Computed properties of Zr5Bi3As (P63/mcm)

The starting structure is that of Zr5Sb3P (P6_3/mcm), with Sb replaced by Bi and P replaced by As.

How was it computed?
We optimised the atoms and lattice with plane-wave PBE in VASP, keeping the symmetry. For comparison we relaxed it with the machine-learned potential MACE-MPA-0 and LAK (VASP).

Computing times, on virtual CPUs of a shared server
Method | k-points | One run
PBE (VASP) | 5×5×6 | 3.2 min on 12 CPUs
LAK (VASP) | 5×5×6 | 4.9 min on 16 CPUs
MACE-MPA-0 | n/a | under 1 s on 1 CPU
One run is the wall time to compute the 18-atom cell from scratch, at fixed geometry with those k-points, plus any analysis of its bands, orbitals and charges, which differs between methods.

The density of states is a broadened average over interpolated bands, and can be 20% or more from the value at the Fermi level itself.

What does the calculation predict?
Property | Method and value
Formation energy (eV/atom) | PBE gives −0.566, MACE-MPA-0 gives −0.586
Volume per atom (Å³) | PBE gives 22.72, MACE-MPA-0 gives 22.38, LAK gives 23.58
Bulk modulus (GPa) | MACE-MPA-0 gives 110
Density of states within 0.4 eV of E_F (states/eV per atom) | PBE gives 0.62, LAK gives 0.59

It has no band gap in PBE, and the states at the Fermi level are mainly Zr d.

What is known of its stability?
At 0 K, MACE-MPA-0 finds no imaginary vibration in a supercell of 36 atoms.

Where are the atoms?
data_Zr5Bi3As
_symmetry_space_group_name_H-M 'P63/mcm'
_symmetry_Int_Tables_number 193
_cell_length_a 8.809
_cell_length_b 8.809
_cell_length_c 6.085
_cell_angle_alpha 90
_cell_angle_beta 90
_cell_angle_gamma 120
loop_
_atom_site_label
_atom_site_fract_x
_atom_site_fract_y
_atom_site_fract_z
As1 0 0 0
Zr1 0.3333 0.6667 0
Zr2 0 0.743 0.25
Bi1 0 0.3959 0.25